MgCdZn2Te4 (I-4)

MgCdZn2Te4 was derived from MgZnTe2 (I-42d) by replacing 50% of the Mg by Cd in an ordered pattern.

Method
Structure relaxed by r2SCAN in our DFT code. Also run on that structure: the hybrid HSE06 (our DFT code). Relaxed separately: PBEsol (our DFT code) and the machine-learned potential PET-MAD-S 1.6.

Computing times, on virtual CPUs of a shared AMD EPYC server
Method | k-points | One run
r2SCAN (our DFT code) | 6×6×6 | 98 s on 1 CPU
PBEsol (our DFT code) | 6×6×6 | 68 s on 1 CPU
SCAN (VASP) | 6×6×6 | not given
TASK (GPAW) | 6×6×6 | not given
HISS (our DFT code) | 3×3×3 | 71 s on 1 CPU
HSE06 (our DFT code) | 3×3×3 | 68 s on 1 CPU
PET-MAD-S 1.6 | n/a | under 1 s on 1 CPU
One run is the wall time to compute the 8-atom cell from scratch, at fixed geometry with those k-points, plus any analysis of its bands, orbitals and charges, which differs between methods.

Spin-orbit coupling is left out of the properties listed below, though the crystal holds Te.

Structure
The crystal is tetragonal (I-4). Its primitive cell in POSCAR format:
MgCdZn2Te4
1.0
-2.4812 7.2889 0
-7.6997 0.0054 0
5.0905 -3.6471 4.48
Cd Mg Zn Te
1 1 2 4
Direct
0.75 0.25 0.5
0 0 0
0.25 0.75 0.5
0.5 0.5 0
0.6049 0.6294 0.4815
0.3706 0.8521 0.9755
0.1479 0.1234 0.5185
0.8766 0.3951 0.0245

Mg has 4 Te at 2.79 Å; Zn has 4 Te at 2.66 Å; Cd has 4 Te at 2.83 Å.

Properties
Property | r2SCAN | HSE06 | PBEsol | PET-MAD-S 1.6
Band gap (eV) | 1.88 | 2.25 | 1.32 | n/a
Formation energy (eV/atom) | −0.680 | n/a | −0.494 | −0.709
Volume per atom (Å³) | 31.42 | n/a | 30.71 | 31.30
Mean static permittivity | 9.7 | n/a | 10.6 | n/a
Bulk modulus (GPa) | n/a | n/a | 44 | 42
Harmonic-mean electron mass (m_e) | 0.132 | n/a | 0.100 | n/a
Harmonic-mean hole mass (m_e) | 0.28 | n/a | 0.22 | n/a

In r2SCAN the gap is direct; the valence edge is mainly Te p; the conduction edge is mainly Zn s and Te s.

Stability
At 0 K, r2SCAN finds no imaginary vibration at the zone centre.